Relaxed structures: LuMoO4Br

A uniaxial stress strained LuMoO4Br along [001]. Positive strain is tensile. The atoms and the rest of the lattice relaxed, so that the only stress is the imposed one.

LuMoO4Br (P-1), -1.6% uniaxial strain along [001], relaxed in HSE06:
{"group": "P-1", "cell": {"a": 5.977, "b": 6.588, "c": 6.832, "alpha": 74.48, "beta": 78.3, "gamma": 69.51}, "sites": [["Br", "2i", 0.0178, 0.0209, 0.7417], ["Lu", "2i", 0.2505, 0.2075, 0.3621], ["Mo", "2i", 0.3813, 0.3584, 0.7636], ["O", "2i", 0.0975, 0.5192, 0.6908], ["O", "2i", 0.3558, 0.256, 0.0261], ["O", "2i", 0.4294, 0.4782, 0.2996], ["O", "2i", 0.4828, 0.1368, 0.6265]]}

LuMoO4Br (P-1), -1.6% uniaxial strain along [001], relaxed in PBEsol:
{"group": "P-1", "cell": {"a": 5.915, "b": 6.592, "c": 6.769, "alpha": 74.09, "beta": 77.72, "gamma": 69.46}, "sites": [["Br", "2i", 0.0115, 0.0226, 0.7442], ["Lu", "2i", 0.2489, 0.2071, 0.3656], ["Mo", "2i", 0.3864, 0.3567, 0.7616], ["O", "2i", 0.0949, 0.5204, 0.695], ["O", "2i", 0.3641, 0.2531, 0.0294], ["O", "2i", 0.4201, 0.4774, 0.3075], ["O", "2i", 0.4832, 0.1322, 0.6252]]}

LuMoO4Br (P-1), -1.6% uniaxial strain along [001], relaxed in r2SCAN:
{"group": "P-1", "cell": {"a": 5.936, "b": 6.606, "c": 6.801, "alpha": 74.27, "beta": 78.22, "gamma": 69.35}, "sites": [["Br", "2i", 0.0211, 0.0165, 0.7439], ["Lu", "2i", 0.2495, 0.2084, 0.3638], ["Mo", "2i", 0.3858, 0.3562, 0.7633], ["O", "2i", 0.096, 0.5179, 0.6922], ["O", "2i", 0.3631, 0.2516, 0.0291], ["O", "2i", 0.4223, 0.4792, 0.3028], ["O", "2i", 0.4865, 0.1348, 0.6243]]}

LuMoO4Br (P-1), -0.8% uniaxial strain along [001], relaxed in HSE06:
{"group": "P-1", "cell": {"a": 5.968, "b": 6.578, "c": 6.887, "alpha": 74.31, "beta": 78.18, "gamma": 69.53}, "sites": [["Br", "2i", 0.0173, 0.0222, 0.7402], ["Lu", "2i", 0.2523, 0.207, 0.3605], ["Mo", "2i", 0.38, 0.358, 0.7646], ["O", "2i", 0.0963, 0.5201, 0.6925], ["O", "2i", 0.3549, 0.2551, 0.0254], ["O", "2i", 0.4306, 0.4778, 0.2984], ["O", "2i", 0.4817, 0.1378, 0.6265]]}

LuMoO4Br (P-1), -0.8% uniaxial strain along [001], relaxed in PBEsol:
{"group": "P-1", "cell": {"a": 5.903, "b": 6.581, "c": 6.824, "alpha": 73.95, "beta": 77.68, "gamma": 69.49}, "sites": [["Br", "2i", 0.0123, 0.0234, 0.7427], ["Lu", "2i", 0.2506, 0.2065, 0.3641], ["Mo", "2i", 0.3853, 0.3559, 0.763], ["O", "2i", 0.0943, 0.5214, 0.6959], ["O", "2i", 0.3626, 0.2514, 0.0291], ["O", "2i", 0.4211, 0.4776, 0.3048], ["O", "2i", 0.4827, 0.1337, 0.6246]]}

LuMoO4Br (P-1), -0.8% uniaxial strain along [001], relaxed in r2SCAN:
{"group": "P-1", "cell": {"a": 5.926, "b": 6.597, "c": 6.856, "alpha": 74.1, "beta": 78.1, "gamma": 69.36}, "sites": [["Br", "2i", 0.0205, 0.018, 0.7425], ["Lu", "2i", 0.2513, 0.2078, 0.3622], ["Mo", "2i", 0.3846, 0.3557, 0.7643], ["O", "2i", 0.095, 0.519, 0.6936], ["O", "2i", 0.362, 0.2508, 0.0285], ["O", "2i", 0.4234, 0.4789, 0.3014], ["O", "2i", 0.4854, 0.1359, 0.6241]]}

LuMoO4Br (P-1), +0.8% uniaxial strain along [001], relaxed in HSE06:
{"group": "P-1", "cell": {"a": 5.956, "b": 6.559, "c": 6.998, "alpha": 73.94, "beta": 77.93, "gamma": 69.52}, "sites": [["Br", "2i", 0.0166, 0.0246, 0.7368], ["Lu", "2i", 0.2556, 0.206, 0.3574], ["Mo", "2i", 0.3776, 0.3573, 0.7665], ["O", "2i", 0.0938, 0.5215, 0.6961], ["O", "2i", 0.3535, 0.2534, 0.0242], ["O", "2i", 0.4335, 0.4767, 0.296], ["O", "2i", 0.4796, 0.1397, 0.627]]}

LuMoO4Br (P-1), +0.8% uniaxial strain along [001], relaxed in PBEsol:
{"group": "P-1", "cell": {"a": 5.886, "b": 6.561, "c": 6.934, "alpha": 73.63, "beta": 77.54, "gamma": 69.5}, "sites": [["Br", "2i", 0.0132, 0.0251, 0.7393], ["Lu", "2i", 0.254, 0.2055, 0.3611], ["Mo", "2i", 0.383, 0.3546, 0.7657], ["O", "2i", 0.0925, 0.5231, 0.6987], ["O", "2i", 0.3603, 0.2484, 0.0284], ["O", "2i", 0.4235, 0.4775, 0.3003], ["O", "2i", 0.4812, 0.1366, 0.6238]]}

LuMoO4Br (P-1), +0.8% uniaxial strain along [001], relaxed in r2SCAN:
{"group": "P-1", "cell": {"a": 5.91, "b": 6.581, "c": 6.967, "alpha": 73.75, "beta": 77.84, "gamma": 69.34}, "sites": [["Br", "2i", 0.0197, 0.0204, 0.7395], ["Lu", "2i", 0.2549, 0.2066, 0.3593], ["Mo", "2i", 0.3823, 0.3548, 0.7662], ["O", "2i", 0.0928, 0.5208, 0.6967], ["O", "2i", 0.3602, 0.2492, 0.0273], ["O", "2i", 0.426, 0.4782, 0.2987], ["O", "2i", 0.4834, 0.1382, 0.624]]}

LuMoO4Br (P-1), +1.6% uniaxial strain along [001], relaxed in HSE06:
{"group": "P-1", "cell": {"a": 5.953, "b": 6.549, "c": 7.054, "alpha": 73.75, "beta": 77.78, "gamma": 69.51}, "sites": [["Br", "2i", 0.0162, 0.0258, 0.735], ["Lu", "2i", 0.2572, 0.2056, 0.3559], ["Mo", "2i", 0.3763, 0.357, 0.7674], ["O", "2i", 0.0924, 0.5221, 0.698], ["O", "2i", 0.3527, 0.2526, 0.0236], ["O", "2i", 0.435, 0.4759, 0.295], ["O", "2i", 0.4787, 0.1405, 0.6275]]}

LuMoO4Br (P-1), +1.6% uniaxial strain along [001], relaxed in PBEsol:
{"group": "P-1", "cell": {"a": 5.879, "b": 6.551, "c": 6.989, "alpha": 73.45, "beta": 77.44, "gamma": 69.48}, "sites": [["Br", "2i", 0.0135, 0.026, 0.7374], ["Lu", "2i", 0.2558, 0.2049, 0.3596], ["Mo", "2i", 0.3818, 0.354, 0.7669], ["O", "2i", 0.0913, 0.5238, 0.7004], ["O", "2i", 0.3594, 0.2471, 0.028], ["O", "2i", 0.425, 0.4772, 0.2984], ["O", "2i", 0.4803, 0.1379, 0.6237]]}

LuMoO4Br (P-1), +1.6% uniaxial strain along [001], relaxed in r2SCAN:
{"group": "P-1", "cell": {"a": 5.904, "b": 6.573, "c": 7.022, "alpha": 73.57, "beta": 77.7, "gamma": 69.32}, "sites": [["Br", "2i", 0.0193, 0.0216, 0.7379], ["Lu", "2i", 0.2566, 0.2062, 0.3578], ["Mo", "2i", 0.3812, 0.3544, 0.7672], ["O", "2i", 0.0916, 0.5214, 0.6985], ["O", "2i", 0.3594, 0.2484, 0.0268], ["O", "2i", 0.4274, 0.4777, 0.2975], ["O", "2i", 0.4824, 0.1392, 0.6242]]}

LuMoO4Br (P-1), +1.6% uniaxial strain along [001], other dimensions held, relaxed in HSE06:
{"group": "P-1", "cell": {"a": 5.965, "b": 6.577, "c": 7.054, "alpha": 73.88, "beta": 77.88, "gamma": 69.46}, "sites": [["Br", "2i", 0.0164, 0.0256, 0.7343], ["Lu", "2i", 0.2579, 0.2054, 0.3551], ["Mo", "2i", 0.376, 0.3579, 0.7667], ["O", "2i", 0.0922, 0.5224, 0.6977], ["O", "2i", 0.3526, 0.254, 0.0228], ["O", "2i", 0.4359, 0.4758, 0.2955], ["O", "2i", 0.478, 0.141, 0.6276]]}

LuMoO4Br (P-1), +1.6% uniaxial strain along [001], other dimensions held, relaxed in PBEsol:
{"group": "P-1", "cell": {"a": 5.897, "b": 6.579, "c": 6.989, "alpha": 73.55, "beta": 77.44, "gamma": 69.43}, "sites": [["Br", "2i", 0.013, 0.0261, 0.7366], ["Lu", "2i", 0.2565, 0.2049, 0.359], ["Mo", "2i", 0.381, 0.3552, 0.7659], ["O", "2i", 0.091, 0.5241, 0.6997], ["O", "2i", 0.3585, 0.2493, 0.027], ["O", "2i", 0.4264, 0.4767, 0.2995], ["O", "2i", 0.4795, 0.1379, 0.6243]]}

LuMoO4Br (P-1), +1.6% uniaxial strain along [001], other dimensions held, relaxed in r2SCAN:
{"group": "P-1", "cell": {"a": 5.921, "b": 6.598, "c": 7.022, "alpha": 73.68, "beta": 77.79, "gamma": 69.28}, "sites": [["Br", "2i", 0.0191, 0.0217, 0.7372], ["Lu", "2i", 0.2573, 0.206, 0.3571], ["Mo", "2i", 0.3805, 0.3555, 0.7664], ["O", "2i", 0.0914, 0.5219, 0.6978], ["O", "2i", 0.3587, 0.2501, 0.0259], ["O", "2i", 0.4286, 0.4773, 0.298], ["O", "2i", 0.4816, 0.1394, 0.6246]]}
